Relaxed structures: Zr4AuGe

In Zr4AuGe, one Ge atom in 4 was replaced by Al, Si or Bi. All runs used one cell of 24 atoms, in which the atoms and the lattice relaxed.

Al substituting for Ge in Zr4AuGe (P4/mcc), 1 in 4, relaxed in r2SCAN (VASP):
{"group": "I422", "cell": {"a": 9.52, "c": 10.999}, "sites": [["Al", "2b", 0, 0, 0.5], ["Au", "4c", 0, 0.5, 0], ["Au", "4d", 0, 0.5, 0.25], ["Ge", "2a", 0, 0, 0], ["Ge", "4e", 0, 0, 0.2565], ["Zr", "16k", 0.0938, 0.2449, 0.8751], ["Zr", "16k", 0.0965, 0.249, 0.3751]]}

Al substituting for Ge in Zr4AuGe (P4/mcc), 1 in 4, relaxed in PBEsol (GPAW):
{"group": "I422", "cell": {"a": 9.46, "c": 10.774}, "sites": [["Al", "2b", 0, 0, 0.5], ["Au", "4c", 0, 0.5, 0], ["Au", "4d", 0, 0.5, 0.25], ["Ge", "2a", 0, 0, 0], ["Ge", "4e", 0, 0, 0.2554], ["Zr", "16k", 0.0949, 0.2445, 0.875], ["Zr", "16k", 0.0975, 0.2483, 0.3747]]}

Si substituting for Ge in Zr4AuGe (P4/mcc), 1 in 4, relaxed in r2SCAN (VASP):
{"group": "I422", "cell": {"a": 9.481, "c": 10.982}, "sites": [["Au", "4c", 0, 0.5, 0], ["Au", "4d", 0, 0.5, 0.25], ["Ge", "2a", 0, 0, 0], ["Ge", "4e", 0, 0, 0.2529], ["Si", "2b", 0, 0, 0.5], ["Zr", "16k", 0.0949, 0.246, 0.8754], ["Zr", "16k", 0.0951, 0.2451, 0.3769]]}

Si substituting for Ge in Zr4AuGe (P4/mcc), 1 in 4, relaxed in PBEsol (GPAW):
{"group": "I422", "cell": {"a": 9.424, "c": 10.758}, "sites": [["Au", "4c", 0, 0.5, 0], ["Au", "4d", 0, 0.5, 0.25], ["Ge", "2a", 0, 0, 0], ["Ge", "4e", 0, 0, 0.2526], ["Si", "2b", 0, 0, 0.5], ["Zr", "16k", 0.0958, 0.2446, 0.3767], ["Zr", "16k", 0.0959, 0.2454, 0.8751]]}

Bi substituting for Ge in Zr4AuGe (P4/mcc), 1 in 4, relaxed in r2SCAN (VASP):
{"group": "I422", "cell": {"a": 9.548, "c": 11.146}, "sites": [["Au", "4c", 0, 0.5, 0], ["Au", "4d", 0, 0.5, 0.25], ["Bi", "2b", 0, 0, 0.5], ["Ge", "2a", 0, 0, 0], ["Ge", "4e", 0, 0, 0.2423], ["Zr", "16k", 0.0949, 0.2466, 0.8735], ["Zr", "16k", 0.0976, 0.253, 0.3674]]}

Bi substituting for Ge in Zr4AuGe (P4/mcc), 1 in 4, relaxed in PBEsol (GPAW):
{"group": "I422", "cell": {"a": 9.443, "c": 11.051}, "sites": [["Au", "4c", 0, 0.5, 0], ["Au", "4d", 0, 0.5, 0.25], ["Bi", "2b", 0, 0, 0.5], ["Ge", "2a", 0, 0, 0], ["Ge", "4e", 0, 0, 0.2426], ["Zr", "16k", 0.0951, 0.2466, 0.8738], ["Zr", "16k", 0.0981, 0.2526, 0.3675]]}
